Relaxed structures: VAl3

In VAl3, every V atom was replaced by Mg, Cr, Zr or Hf. Each began in the structure of VAl3, and the atoms and the lattice relaxed within its symmetry.

VAl3 (I4/mmm), relaxed in OFR2 (VASP):
{"group": "I4/mmm", "cell": {"a": 3.735, "c": 8.218}, "sites": [["Al", "2b", 0, 0, 0.5], ["Al", "4d", 0, 0.5, 0.25], ["V", "2a", 0, 0, 0]]}

VAl3 (I4/mmm), relaxed in optB88-vdW (CP2K):
{"group": "I4/mmm", "cell": {"a": 3.764, "c": 8.327}, "sites": [["Al", "2b", 0, 0, 0.5], ["Al", "4d", 0, 0.5, 0.25], ["V", "2a", 0, 0, 0]]}

MgAl3 (I4/mmm), relaxed in AM05 (Quantum ESPRESSO):
{"group": "I4/mmm", "cell": {"a": 4.095, "c": 8.304}, "sites": [["Al", "2b", 0, 0, 0.5], ["Al", "4d", 0, 0.5, 0.25], ["Mg", "2a", 0, 0, 0]]}

MgAl3 (I4/mmm), relaxed in r2SCAN+rVV10 (our DFT code):
{"group": "I4/mmm", "cell": {"a": 4.086, "c": 8.269}, "sites": [["Al", "2b", 0, 0, 0.5], ["Al", "4d", 0, 0.5, 0.25], ["Mg", "2a", 0, 0, 0]]}

MgAl3 (I4/mmm), relaxed in OFR2 (VASP):
{"group": "I4/mmm", "cell": {"a": 4.081, "c": 8.245}, "sites": [["Al", "2b", 0, 0, 0.5], ["Al", "4d", 0, 0.5, 0.25], ["Mg", "2a", 0, 0, 0]]}

MgAl3 (I4/mmm), relaxed in HISS (our DFT code):
{"group": "I4/mmm", "cell": {"a": 4.121, "c": 8.249}, "sites": [["Al", "2b", 0, 0, 0.5], ["Al", "4d", 0, 0.5, 0.25], ["Mg", "2a", 0, 0, 0]]}

CrAl3 (I4/mmm), spin-polarized, not the ground state, relaxed in r2SCAN (our DFT code):
{"group": "I4/mmm", "cell": {"a": 3.8, "c": 8.054}, "sites": [["Al", "2b", 0, 0, 0.5], ["Al", "4d", 0, 0.5, 0.25], ["Cr", "2a", 0, 0, 0]]}

CrAl3 (I4/mmm), spin-polarized, not the ground state, relaxed in PBEsol (our DFT code):
{"group": "I4/mmm", "cell": {"a": 3.741, "c": 7.995}, "sites": [["Al", "2b", 0, 0, 0.5], ["Al", "4d", 0, 0.5, 0.25], ["Cr", "2a", 0, 0, 0]]}

CrAl3 (I4/mmm), spin-polarized, not the ground state, relaxed in AM05 (Quantum ESPRESSO):
{"group": "I4/mmm", "cell": {"a": 3.74, "c": 7.989}, "sites": [["Al", "2b", 0, 0, 0.5], ["Al", "4d", 0, 0.5, 0.25], ["Cr", "2a", 0, 0, 0]]}

CrAl3 (I4/mmm), spin-polarized, not the ground state, relaxed in r2SCAN+rVV10 (our DFT code):
{"group": "I4/mmm", "cell": {"a": 3.793, "c": 8.041}, "sites": [["Al", "2b", 0, 0, 0.5], ["Al", "4d", 0, 0.5, 0.25], ["Cr", "2a", 0, 0, 0]]}

CrAl3 (I4/mmm), spin-polarized, not the ground state, relaxed in HISS (our DFT code) (doubtful):
{"group": "I4/mmm", "cell": {"a": 3.884, "c": 8.096}, "sites": [["Al", "2b", 0, 0, 0.5], ["Al", "4d", 0, 0.5, 0.25], ["Cr", "2a", 0, 0, 0]]}

ZrAl3 (I4/mmm), relaxed in AM05 (Quantum ESPRESSO):
{"group": "I4/mmm", "cell": {"a": 3.928, "c": 8.931}, "sites": [["Al", "2b", 0, 0, 0.5], ["Al", "4d", 0, 0.5, 0.25], ["Zr", "2a", 0, 0, 0]]}

ZrAl3 (I4/mmm), relaxed in r2SCAN+rVV10 (our DFT code):
{"group": "I4/mmm", "cell": {"a": 3.939, "c": 8.959}, "sites": [["Al", "2b", 0, 0, 0.5], ["Al", "4d", 0, 0.5, 0.25], ["Zr", "2a", 0, 0, 0]]}

ZrAl3 (I4/mmm), relaxed in HISS (our DFT code):
{"group": "I4/mmm", "cell": {"a": 3.936, "c": 8.972}, "sites": [["Al", "2b", 0, 0, 0.5], ["Al", "4d", 0, 0.5, 0.25], ["Zr", "2a", 0, 0, 0]]}

HfAl3 (I4/mmm), relaxed in r2SCAN (our DFT code):
{"group": "I4/mmm", "cell": {"a": 3.923, "c": 8.847}, "sites": [["Al", "2b", 0, 0, 0.5], ["Al", "4d", 0, 0.5, 0.25], ["Hf", "2a", 0, 0, 0]]}

HfAl3 (I4/mmm), relaxed in AM05 (Quantum ESPRESSO):
{"group": "I4/mmm", "cell": {"a": 3.916, "c": 8.823}, "sites": [["Al", "2b", 0, 0, 0.5], ["Al", "4d", 0, 0.5, 0.25], ["Hf", "2a", 0, 0, 0]]}

HfAl3 (I4/mmm), relaxed in OFR2 (VASP):
{"group": "I4/mmm", "cell": {"a": 3.91, "c": 8.81}, "sites": [["Al", "2b", 0, 0, 0.5], ["Al", "4d", 0, 0.5, 0.25], ["Hf", "2a", 0, 0, 0]]}

HfAl3 (I4/mmm), relaxed in HSE06 (our DFT code):
{"group": "I4/mmm", "cell": {"a": 3.931, "c": 8.891}, "sites": [["Al", "2b", 0, 0, 0.5], ["Al", "4d", 0, 0.5, 0.25], ["Hf", "2a", 0, 0, 0]]}

HfAl3 (I4/mmm), relaxed in HISS (our DFT code):
{"group": "I4/mmm", "cell": {"a": 3.921, "c": 8.869}, "sites": [["Al", "2b", 0, 0, 0.5], ["Al", "4d", 0, 0.5, 0.25], ["Hf", "2a", 0, 0, 0]]}

HfAl3 (I4/mmm), relaxed in optB88-vdW (CP2K):
{"group": "I4/mmm", "cell": {"a": 3.95, "c": 8.944}, "sites": [["Al", "2b", 0, 0, 0.5], ["Al", "4d", 0, 0.5, 0.25], ["Hf", "2a", 0, 0, 0]]}

MgAl3 (I4/mmm), held on the lattice of VAl3, relaxed in AM05 (Quantum ESPRESSO):
{"group": "I4/mmm", "cell": {"a": 3.737, "c": 8.24}, "sites": [["Al", "2b", 0, 0, 0.5], ["Al", "4d", 0, 0.5, 0.25], ["Mg", "2a", 0, 0, 0]]}

MgAl3 (I4/mmm), held on the lattice of VAl3, relaxed in r2SCAN+rVV10 (our DFT code):
{"group": "I4/mmm", "cell": {"a": 3.739, "c": 8.229}, "sites": [["Al", "2b", 0, 0, 0.5], ["Al", "4d", 0, 0.5, 0.25], ["Mg", "2a", 0, 0, 0]]}

MgAl3 (I4/mmm), held on the lattice of VAl3, relaxed in OFR2 (VASP):
{"group": "I4/mmm", "cell": {"a": 3.735, "c": 8.218}, "sites": [["Al", "2b", 0, 0, 0.5], ["Al", "4d", 0, 0.5, 0.25], ["Mg", "2a", 0, 0, 0]]}

MgAl3 (I4/mmm), held on the lattice of VAl3, relaxed in HISS (our DFT code):
{"group": "I4/mmm", "cell": {"a": 3.719, "c": 8.211}, "sites": [["Al", "2b", 0, 0, 0.5], ["Al", "4d", 0, 0.5, 0.25], ["Mg", "2a", 0, 0, 0]]}
